Relaxed structures: Co2NiCu

In Co2NiCu, every Co atom was replaced by Al or Ir. Each began in the structure of Co2NiCu, and the atoms and the lattice relaxed within its symmetry.

Co2NiCu (I4/mmm), spin-polarized, relaxed in SCAN (VASP):
{"group": "I4/mmm", "cell": {"a": 3.41, "c": 7.39}, "sites": [["Co", "4d", 0, 0.5, 0.25], ["Cu", "2a", 0, 0, 0], ["Ni", "2b", 0, 0, 0.5]]}

Ir2NiCu (I4/mmm), relaxed in PBEsol (Quantum ESPRESSO):
{"group": "I4/mmm", "cell": {"a": 3.758, "c": 7.107}, "sites": [["Cu", "2a", 0, 0, 0], ["Ir", "4d", 0, 0.5, 0.25], ["Ni", "2b", 0, 0, 0.5]]}

Ir2NiCu (I4/mmm), relaxed in SCAN (VASP):
{"group": "I4/mmm", "cell": {"a": 3.721, "c": 7.09}, "sites": [["Cu", "2a", 0, 0, 0], ["Ir", "4d", 0, 0.5, 0.25], ["Ni", "2b", 0, 0, 0.5]]}

Ir2NiCu (I4/mmm), held on the lattice of Co2NiCu, spin-polarized, relaxed in PBE (VASP):
{"group": "I4/mmm", "cell": {"a": 3.482, "c": 7.366}, "sites": [["Cu", "2a", 0, 0, 0], ["Ir", "4d", 0, 0.5, 0.25], ["Ni", "2b", 0, 0, 0.5]]}
